Tetragonal Mg2CoPtCu4 from first principles

This crystal was modelled from MgRhCu2 (P4/mmm) by replacing 50% of the Rh by Pt in an ordered pattern, then replacing Rh by Co.

Our DFT code relaxed the cell in r2SCAN, with our DFT code's soft PAW datasets, plane waves to 500 eV, Gaussian smearing of 0.1 eV. That geometry also served for PBEsol+SOC (VASP). A copy was also relaxed with the hybrid HSE06 (our DFT code) and PBEsol (our DFT code).

Computing times, on virtual CPUs of a shared AMD EPYC server
Method | k-points | One run
r2SCAN (our DFT code) | 10×10×10 | 2.6 min on 1 CPU
PBEsol (our DFT code) | 10×10×10 | 83 s on 1 CPU
PBEsol+SOC (VASP) | 10×10×10 | not given
MS2 (VASP) | 10×10×10 | not given
MS-B86bl (VASP) | 10×10×10 | not given
HSE06 (our DFT code) | 8×8×8 | 58 s on 16 CPUs
PBEsol+DMFT (w2dynamics) | 10×10×10 | not given
One run is the wall time to compute the 8-atom cell from scratch, at fixed geometry with those k-points, plus any analysis of its bands, orbitals and charges, which differs between methods. DMFT's k-points and times are for primitive cells, which can have fewer atoms, and one run covers its bands and all the iterations of its loop.

r2SCAN tends to overstate a metal's moments. HSE06 tends to make a metal's bands too wide and its moments too large, so a GGA is often nearer to measurement. The density of states is a broadened average over interpolated bands, and can be 20% or more from the value at the Fermi level itself. Bulk Mg2CoPtCu4 was computed with parallel spins. At its relaxed geometry under PBEsol, the lower of two antiparallel starts ends about 25 meV per magnetic atom lower, so the moment, gap and stability given are not the ground state's. That test may not hold for r2SCAN, which finds much larger moments.

The crystal is tetragonal (I4/mmm). Its primitive cell in POSCAR format:
Mg2CoPtCu4
1.0
-3.7826 3.7826 0
-3.7826 -3.7826 0
3.7826 0 3.7102
Mg Cu Pt Co
2 4 1 1
Direct
0 0 0
0.5 0.5 0
0.5 0 0.5
0 0.5 0.5
0 0 0.5
0.5 0.5 0.5
0 0.5 0
0.5 0 0

Property | r2SCAN | HSE06 | PBEsol | PBEsol+SOC
Formation energy (eV/atom) | −0.145 | −0.257 | −0.113 | n/a
Spin moment per atom (μB) | 0.20 | 0.25 | 0.11 | 0.12
Volume per atom (Å³) | 13.27 | 13.76 | 12.92 | n/a
Bulk modulus (GPa) | n/a | n/a | 138 | n/a
Density of states at E_F (states/eV per atom) | 0.33 | 0.26 | 0.51 | 0.51
Shear modulus (GPa) | n/a | n/a | 63 | n/a
Debye temperature from elasticity (K) | n/a | n/a | 375 | n/a

It has no band gap in r2SCAN. It has none in HSE06 either. Dynamical mean-field theory (PBEsol+DMFT in w2dynamics; U = 7.3 eV and J = 0.88 eV on Co d) describes the paramagnet at 600 K. Such results depend on U and J. The paramagnet is a metal whose quasiparticles are damped, so its mass enhancement is rough. It has a mass enhancement of 2.9 and unscreened d moments of up to 1.0 μB.

At 0 K, r2SCAN finds no imaginary vibration at the zone centre.